Relaxed structures: Be

In pure Be, every Be atom was replaced by Al or Cd. Each began in the structure of Be, and the atoms and the lattice relaxed within its symmetry.

Be (P63/mmc), relaxed in r2SCAN+D3(BJ) (VASP):
{"group": "P6_3/mmc", "cell": {"a": 2.239, "c": 3.547}, "sites": [["Be", "2d", "1/3", "2/3", 0.75]]}

Al (P63/mmc), relaxed in r2SCAN+D3(BJ) (VASP):
{"group": "P6_3/mmc", "cell": {"a": 2.804, "c": 4.605}, "sites": [["Al", "2d", "1/3", "2/3", 0.75]]}

Cd (P63/mmc), relaxed in r2SCAN+D3(BJ) (VASP):
{"group": "P6_3/mmc", "cell": {"a": 2.953, "c": 5.669}, "sites": [["Cd", "2d", "1/3", "2/3", 0.75]]}
